Computed properties of PbCdSn2Se4 (I4/mmm)

This crystal was derived from PbCdSn2S4 (I4/mmm; itself made from PbS by substitution) by replacing S by Se.

Method
r2SCAN: meta-GGA DFT (VASP), gave the structure
PBEsol: plane-wave DFT (VASP), relaxed for itself
SevenNet-0: machine-learned potential, relaxed for itself

Computing times, on virtual CPUs of a shared Intel Xeon server
Method | k-points | One run
r2SCAN (VASP) | 10×10×10 | not given
r2SCAN (GPAW) | 10×10×10 | 7.1 min on 8 CPUs
PBEsol (VASP) | 10×10×10 | not given
SCAN (VASP) | 10×10×10 | not given
SCAN+rVV10 (VASP) | 10×10×10 | not given
SevenNet-0 | n/a | under 1 s on 1 CPU
One run is the wall time to compute the 8-atom cell from scratch, at fixed geometry with those k-points, plus any analysis of its bands, orbitals and charges, which differs between methods.

The density of states is a broadened average over interpolated bands, and can be 20% or more from the value at the Fermi level itself.

Properties
Property | Method and value
Formation energy (eV/atom) | r2SCAN gives −0.522, PBEsol gives −0.462, SevenNet-0 gives −0.484
Volume per atom (Å³) | r2SCAN gives 26.77, PBEsol gives 25.87, SevenNet-0 gives 27.24
Density of states at E_F (states/eV per atom) | r2SCAN gives 0.05, PBEsol gives 0.08

It has no band gap in r2SCAN.

Stability
At 0 K, SevenNet-0 finds it unstable, with imaginary vibration at the zone centre (down to 57i cm⁻¹).

Structure
data_PbCdSn2Se4
_symmetry_space_group_name_H-M 'I4/mmm'
_symmetry_Int_Tables_number 139
_cell_length_a 6.015
_cell_length_b 6.015
_cell_length_c 11.839
_cell_angle_alpha 90
_cell_angle_beta 90
_cell_angle_gamma 90
loop_
_atom_site_label
_atom_site_fract_x
_atom_site_fract_y
_atom_site_fract_z
Se1 0 0 0.2359
Se2 0 0.5 0
Cd1 0 0 0
Sn1 0 0.5 0.25
Pb1 0 0 0.5